Relaxed structures: LaCrO3

In LaCrO3, one Cr atom in 8 was replaced by Co or Sn. All runs used one cell of 40 atoms, in which the atoms and the lattice relaxed.

LaCrO3 (R-3c), spin-polarized, relaxed in r2SCAN (VASP):
{"group": "R-3c", "cell": {"a": 5.534, "c": 13.282}, "sites": [["Cr", "6b", 0, 0, 0], ["La", "6a", 0, 0, 0.25], ["O", "18e", 0, 0.4374, 0.25]]}

Co substituting for Cr in LaCrO3 (R-3c), 1 in 8, spin-polarized, relaxed in r2SCAN (VASP):
{"group": "R-3", "cell": {"a": 11.077, "c": 13.255}, "sites": [["Co", "3b", 0, 0, 0.5], ["Cr", "3a", 0, 0, 0], ["Cr", "9d", 0, 0.5, 0.5], ["Cr", "9e", 0, 0.5, 0], ["La", "6c", 0, 0, 0.2514], ["La", "18f", 0.0003, 0.4999, 0.7505], ["O", "18f", 0.0011, 0.2184, 0.7487], ["O", "18f", 0.0012, 0.2821, 0.249], ["O", "18f", 0.0521, 0.1698, 0.4169], ["O", "18f", 0.0527, 0.886, 0.9166]]}

Co substituting for Cr in LaCrO3 (R-3c), 1 in 8, spin-polarized, relaxed in PBEsol (VASP) (doubtful):
{"group": "R-3", "cell": {"a": 10.938, "c": 13.079}, "sites": [["Co", "3b", 0, 0, 0.5], ["Cr", "3a", 0, 0, 0], ["Cr", "9d", 0, 0.5, 0.5], ["Cr", "9e", 0, 0.5, 0], ["La", "6c", 0, 0, 0.2536], ["La", "18f", 0.0009, 0.5009, 0.7508], ["O", "18f", 0.0003, 0.7786, 0.2502], ["O", "18f", 0.0009, 0.2786, 0.2496], ["O", "18f", 0.0495, 0.1644, 0.417], ["O", "18f", 0.0553, 0.8882, 0.9169]]}

Sn substituting for Cr in LaCrO3 (R-3c), 1 in 8, spin-polarized, relaxed in r2SCAN (VASP):
{"group": "R-3", "cell": {"a": 11.168, "c": 13.408}, "sites": [["Cr", "3a", 0, 0, 0], ["Cr", "9d", 0, 0.5, 0.5], ["Cr", "9e", 0, 0.5, 0], ["La", "6c", 0, 0, 0.2476], ["La", "18f", 0.011, 0.5085, 0.7502], ["O", "18f", 0.0047, 0.2184, 0.7456], ["O", "18f", 0.0069, 0.2865, 0.2424], ["O", "18f", 0.0395, 0.1672, 0.4141], ["O", "18f", 0.0598, 0.8927, 0.9177], ["Sn", "3b", 0, 0, 0.5]]}

Sn substituting for Cr in LaCrO3 (R-3c), 1 in 8, spin-polarized, relaxed in PBEsol (VASP):
{"group": "R-3", "cell": {"a": 11.056, "c": 13.266}, "sites": [["Cr", "3a", 0, 0, 0], ["Cr", "9d", 0, 0.5, 0.5], ["Cr", "9e", 0, 0.5, 0], ["La", "6c", 0, 0, 0.249], ["La", "18f", 0.0143, 0.5118, 0.7509], ["O", "18f", 0.007, 0.2216, 0.743], ["O", "18f", 0.0109, 0.2857, 0.2387], ["O", "18f", 0.0368, 0.1675, 0.4126], ["O", "18f", 0.0664, 0.899, 0.9179], ["Sn", "3b", 0, 0, 0.5]]}
